Relaxed structures: KTaO3

One point defect at a time was put into KTaO3: O vacancy (site 2 of 3); Ta vacancy. The perfect cell has 40 atoms. Its lattice was held, and the atoms relaxed.

A neutral O vacancy (site 2 of 3) in KTaO3 (Cmmm), 40-atom cell, spin-polarized, relaxed in r2SCAN:
{"group": "Fmm2", "cell": {"a": 7.886, "b": 23.253, "c": 11.666}, "sites": [["K", "16e", 0.2468, 0.0641, 0.2492], ["K", "16e", 0.2494, 0.1871, 0.5012], ["O", "4a", 0, 0, 0.1009], ["O", "4a", 0, 0, 0.3871], ["O", "4a", 0, 0, 0.61], ["O", "8c", 0, 0.1212, 0.8708], ["O", "8c", 0, 0.1246, 0.6233], ["O", "8c", 0, 0.1253, 0.3753], ["O", "8c", 0, 0.1262, 0.125], ["O", "8c", 0, 0.2485, 0.8626], ["O", "8c", 0, 0.2491, 0.6412], ["O", "16e", 0.2486, 0.0684, 0.9977], ["O", "16e", 0.2495, 0.1803, 0.2518], ["Ta", "8c", 0, 0.0657, 0.4984], ["Ta", "8c", 0, 0.0706, 0.0059], ["Ta", "8c", 0, 0.1823, 0.7479], ["Ta", "8c", 0, 0.1866, 0.2561]]}

A neutral O vacancy (site 2 of 3) in KTaO3 (Cmmm), 40-atom cell, spin-polarized, relaxed in PBEsol:
{"group": "Fmm2", "cell": {"a": 7.882, "b": 23.221, "c": 11.631}, "sites": [["K", "16e", 0.2472, 0.0647, 0.2495], ["K", "16e", 0.2488, 0.1866, 0.5014], ["O", "4a", 0, 0, 0.1001], ["O", "4a", 0, 0, 0.3864], ["O", "4a", 0, 0, 0.6105], ["O", "8c", 0, 0.121, 0.8702], ["O", "8c", 0, 0.1246, 0.6231], ["O", "8c", 0, 0.1253, 0.3751], ["O", "8c", 0, 0.1266, 0.1249], ["O", "8c", 0, 0.2483, 0.8634], ["O", "8c", 0, 0.2491, 0.6405], ["O", "16e", 0.2485, 0.0684, 0.9976], ["O", "16e", 0.2495, 0.1805, 0.2519], ["Ta", "8c", 0, 0.0655, 0.4984], ["Ta", "8c", 0, 0.0709, 0.0061], ["Ta", "8c", 0, 0.1824, 0.748], ["Ta", "8c", 0, 0.1868, 0.2563]]}

A neutral Ta vacancy in KTaO3 (Cmmm), 40-atom cell, spin-polarized, relaxed in r2SCAN:
39
Lattice="-5.8328 0 3.9432 5.8328 0 3.9432 0 11.6263 3.9432" pbc="T T T"
O -1.676 0.007 1.876
O 1.343 2.971 1.949
Ta -0.222 4.191 1.97
O 1.337 0.202 2.125
O -0.058 4.167 3.943
K -3.128 4.306 3.933
K 2.717 4.343 3.935
O 0.125 7.446 3.898
K -0.26 1.43 3.96
O -3.033 1.492 3.958
O 2.808 1.64 3.961
K 0.499 10.164 4.313
O -1.392 8.75 5.725
Ta -3.252 1.486 5.915
Ta 2.691 1.477 5.888
O -1.569 2.855 5.904
Ta -0.251 4.238 5.904
O -4.435 5.747 5.865
O -1.398 5.759 5.896
O 1.307 2.802 5.959
O 4.219 2.914 5.966
O 1.195 5.726 5.99
O 4.612 5.884 5.989
Ta 0.083 7.336 6.02
O 1.473 8.48 6.116
Ta -2.755 10.048 6.159
O 4.532 9.411 6.266
O 3.74 10.4 6.547
K 3.148 7.322 7.807
K -0.234 1.442 7.887
O -0.163 4.175 7.917
O -2.699 9.941 7.903
K 0.226 10.142 7.879
O -0.206 7.485 8
K -2.827 7.348 8.195
O 1.634 8.671 9.707
O 1.612 11.484 9.82
Ta 0.323 7.213 9.896
O -1.617 11.621 9.98

A neutral Ta vacancy in KTaO3 (Cmmm), 40-atom cell, spin-polarized, relaxed in PBEsol:
39
Lattice="-5.8154 0 3.9408 5.8154 0 3.9408 0 11.6103 3.9408" pbc="T T T"
O -1.666 0.023 1.873
O 1.319 2.967 1.945
Ta -0.236 4.196 1.971
O 1.319 0.191 2.136
K -0.275 1.438 3.949
O -0.073 4.162 3.94
K -3.141 4.285 3.93
K 2.686 4.322 3.931
O 0.141 7.429 3.901
O -3.043 1.486 3.955
O 2.784 1.642 3.959
K 0.537 10.137 4.328
O -1.365 8.745 5.714
O -4.164 8.65 5.76
Ta -3.254 1.485 5.914
Ta 2.672 1.471 5.888
O -1.585 2.85 5.898
Ta -0.262 4.234 5.901
O -4.424 5.724 5.858
O -1.401 5.765 5.89
O -1.622 0.016 6.025
O 1.28 2.793 5.957
O 4.183 2.916 5.965
O 1.195 5.699 5.985
O 4.589 5.894 5.988
Ta 0.091 7.317 6.013
O 1.497 8.453 6.114
Ta -2.732 10.038 6.15
O 3.743 10.389 6.531
K 3.159 7.325 7.807
K -0.253 1.452 7.886
O -0.184 4.172 7.91
O -2.667 9.925 7.9
K 0.254 10.111 7.872
O -0.195 7.473 7.992
K -2.805 7.349 8.189
O 1.607 11.451 9.813
Ta 0.328 7.203 9.888
O -1.243 9.423 10.21
